Relaxed structures: Ge2SiC

Films of Ge2SiC with (11-20) faces were cut to different thicknesses. Each has the bulk's composition, and bare surfaces. The in-plane lattice was held at the bulk's, and all atoms relaxed.

Ge2SiC (P3m1), relaxed in r2SCAN (VASP):
{"group": "P3m1", "cell": {"a": 3.558, "c": 6.021}, "sites": [["C", "1b", "1/3", "2/3", 0.0668], ["Ge", "1b", "1/3", "2/3", 0.4009], ["Ge", "1c", "2/3", "1/3", 0.9659], ["Si", "1c", "2/3", "1/3", 0.5664]]}

Ge2SiC (P3m1), relaxed in PBEsol (GPAW):
{"group": "P3m1", "cell": {"a": 3.541, "c": 6.056}, "sites": [["C", "1b", "1/3", "2/3", 0.0652], ["Ge", "1b", "1/3", "2/3", 0.3973], ["Ge", "1c", "2/3", "1/3", 0.9678], ["Si", "1c", "2/3", "1/3", 0.5697]]}

Ge2SiC (P3m1), relaxed in LDA (CP2K):
{"group": "P3m1", "cell": {"a": 3.493, "c": 5.959}, "sites": [["C", "1b", "1/3", "2/3", 0.0667], ["Ge", "1b", "1/3", "2/3", 0.3992], ["Ge", "1c", "2/3", "1/3", 0.9661], ["Si", "1c", "2/3", "1/3", 0.5681]]}

The (11-20) surface of Ge2SiC (P3m1), 3.5 Å film, relaxed in r2SCAN (VASP):
8
Lattice="6.0208 0 0 0 6.163 0 0 0 14.7672" pbc="T T F"
Si 2.522 5.395 6.022
Ge 0.43 5.393 7.103
Ge 3.609 0.77 7.387
C 5.481 0.769 7.388
Ge 3.609 3.851 7.38
C 5.481 3.851 7.379
Ge 0.43 2.311 7.664
Si 2.522 2.313 8.745

The (11-20) surface of Ge2SiC (P3m1), 3.5 Å film, relaxed in PBEsol (GPAW):
8
Lattice="6.0564 0 0 0 6.1329 0 0 0 14.7672" pbc="T T F"
Si 2.535 5.367 5.977
Ge 0.451 5.366 7.102
Ge 3.621 0.766 7.385
C 5.505 0.766 7.387
Ge 3.621 3.833 7.382
C 5.505 3.832 7.381
Ge 0.451 2.3 7.665
Si 2.535 2.301 8.791

The (11-20) surface of Ge2SiC (P3m1), 3.5 Å film, relaxed in LDA (CP2K):
8
Lattice="5.9598 0 0 0 6.05 0 0 0 14.7672" pbc="T T F"
Si 2.488 5.295 6.028
Ge 0.431 5.294 7.123
Ge 3.577 0.756 7.385
C 5.424 0.756 7.386
Ge 3.577 3.781 7.382
C 5.424 3.781 7.381
Ge 0.431 2.269 7.644
Si 2.488 2.27 8.739

The (11-20) surface of Ge2SiC (P3m1), 5.3 Å film, relaxed in r2SCAN (VASP):
12
Lattice="6.0208 0 0 0 6.163 0 0 0 16.5343" pbc="T T F"
Si 2.623 4.885 6.014
Ge 3.634 0.833 6.575
C 5.496 0.937 6.776
Ge 0.423 5.431 6.896
Ge 0.115 2.135 8.267
Si 2.552 2.155 8.267
C 5.556 4.146 8.267
Ge 3.549 4.37 8.267
Ge 0.423 5.431 9.639
C 5.496 0.937 9.758
Ge 3.634 0.833 9.959
Si 2.623 4.885 10.52

The (11-20) surface of Ge2SiC (P3m1), 5.3 Å film, relaxed in PBEsol (GPAW):
12
Lattice="6.0564 0 0 0 6.1329 0 0 0 16.5343" pbc="T T F"
Si 2.635 4.818 5.993
Ge 3.646 0.809 6.591
C 5.53 0.944 6.779
Ge 0.442 5.404 6.913
Ge 0.102 2.144 8.267
Si 2.554 2.171 8.267
C 5.591 4.129 8.267
Ge 3.587 4.406 8.267
Ge 0.442 5.404 9.621
C 5.53 0.944 9.755
Ge 3.646 0.809 9.943
Si 2.635 4.818 10.541

The (11-20) surface of Ge2SiC (P3m1), 5.3 Å film, relaxed in LDA (CP2K):
12
Lattice="5.9598 0 0 0 6.05 0 0 0 16.5343" pbc="T T F"
Si 2.602 4.778 6.054
Ge 3.596 0.832 6.587
C 5.425 0.909 6.849
Ge 0.429 5.324 6.935
Ge 0.109 2.123 8.267
Si 2.515 2.12 8.267
C 5.498 4.065 8.267
Ge 3.53 4.305 8.267
Ge 0.429 5.324 9.599
C 5.425 0.909 9.685
Ge 3.596 0.832 9.947
Si 2.602 4.778 10.48

The (11-20) surface of Ge2SiC (P3m1), 7.1 Å film, relaxed in r2SCAN (VASP):
16
Lattice="6.0208 0 0 0 6.163 0 0 0 18.3015" pbc="T T F"
Si 2.608 4.945 5.866
Ge 3.622 0.749 6.715
C 5.483 0.852 6.98
Ge 0.483 5.399 6.966
Ge 3.567 4.283 8.041
C 5.58 4.14 8.203
Ge 0.147 2.136 8.298
Si 2.593 2.149 8.286
Ge 0.147 5.217 10.004
Si 2.593 5.23 10.015
C 5.58 1.058 10.098
Ge 3.567 1.202 10.261
Ge 0.483 2.318 11.336
C 5.483 3.933 11.322
Ge 3.622 3.83 11.586
Si 2.608 1.863 12.435

The (11-20) surface of Ge2SiC (P3m1), 7.1 Å film, relaxed in PBEsol (GPAW):
16
Lattice="6.0564 0 0 0 6.1329 0 0 0 18.3015" pbc="T T F"
Si 2.625 4.9 5.825
Ge 3.634 0.73 6.733
C 5.517 0.85 6.978
Ge 0.511 5.376 6.979
Ge 3.602 4.282 8.02
C 5.614 4.121 8.212
Ge 0.13 2.128 8.319
Si 2.591 2.145 8.31
Ge 0.13 5.195 9.982
Si 2.591 5.211 9.991
C 5.614 1.054 10.089
Ge 3.602 1.216 10.282
Ge 0.511 2.31 11.322
C 5.517 3.916 11.323
Ge 3.634 3.797 11.569
Si 2.625 1.833 12.476

The (11-20) surface of Ge2SiC (P3m1), 7.1 Å film, relaxed in LDA (CP2K):
16
Lattice="5.9598 0 0 0 6.05 0 0 0 18.3015" pbc="T T F"
Si 2.581 4.834 5.912
Ge 3.59 0.751 6.726
C 5.418 0.825 7.026
Ge 0.487 5.301 7.01
Ge 3.543 4.215 8.062
C 5.523 4.065 8.227
Ge 0.14 2.101 8.308
Si 2.558 2.109 8.297
Ge 0.14 5.126 9.994
Si 2.558 5.134 10.005
C 5.523 1.04 10.075
Ge 3.543 1.19 10.239
Ge 0.487 2.276 11.292
C 5.418 3.85 11.275
Ge 3.59 3.776 11.575
Si 2.581 1.809 12.39

The (11-20) surface of Ge2SiC (P3m1), 8.8 Å film, relaxed in r2SCAN (VASP):
20
Lattice="6.0208 0 0 0 6.163 0 0 0 20.0687" pbc="T T F"
Si 2.61 4.883 5.904
Ge 3.65 0.73 6.615
C 5.493 0.83 6.965
Ge 0.501 5.39 7.021
Si 2.575 2.142 8.127
Ge 3.573 4.266 8.081
Ge 0.155 2.1 8.324
C 5.588 4.12 8.305
C 5.589 1.127 10.034
Ge 3.567 1.172 10.034
Ge 0.151 5.209 10.034
Si 2.61 5.202 10.034
Ge 0.155 2.1 11.744
C 5.588 4.12 11.764
Si 2.575 2.142 11.942
Ge 3.573 4.266 11.988
Ge 0.501 5.39 13.048
C 5.493 0.83 13.104
Ge 3.65 0.73 13.454
Si 2.61 4.883 14.165

The (11-20) surface of Ge2SiC (P3m1), 8.8 Å film, relaxed in PBEsol (GPAW):
20
Lattice="6.0564 0 0 0 6.1329 0 0 0 20.0687" pbc="T T F"
Si 2.625 4.81 5.883
Ge 3.668 0.704 6.61
C 5.528 0.828 6.966
Ge 0.532 5.366 7.048
Si 2.576 2.139 8.115
Ge 3.612 4.275 8.081
Ge 0.145 2.098 8.331
C 5.624 4.102 8.318
C 5.62 1.121 10.034
Ge 3.594 1.187 10.034
Ge 0.13 5.194 10.034
Si 2.6 5.186 10.034
Ge 0.145 2.098 11.737
C 5.624 4.102 11.751
Si 2.576 2.139 11.954
Ge 3.612 4.275 11.988
Ge 0.532 5.366 13.021
C 5.528 0.828 13.103
Ge 3.668 0.704 13.459
Si 2.625 4.81 14.186

The (11-20) surface of Ge2SiC (P3m1), 8.8 Å film, relaxed in LDA (CP2K):
20
Lattice="5.9598 0 0 0 6.05 0 0 0 20.0687" pbc="T T F"
Si 2.584 4.768 5.962
Ge 3.623 0.728 6.638
C 5.428 0.805 7.03
Ge 0.505 5.29 7.075
Si 2.539 2.102 8.145
Ge 3.551 4.2 8.114
C 5.532 4.044 8.335
Ge 0.147 2.068 8.351
C 5.531 1.109 10.034
Ge 3.536 1.162 10.034
Ge 0.143 5.114 10.034
Si 2.571 5.107 10.034
Ge 0.147 2.068 11.717
C 5.532 4.044 11.734
Si 2.539 2.102 11.924
Ge 3.551 4.2 11.955
C 5.428 0.805 13.038
Ge 0.505 5.29 12.993
Ge 3.623 0.728 13.431
Si 2.584 4.768 14.107
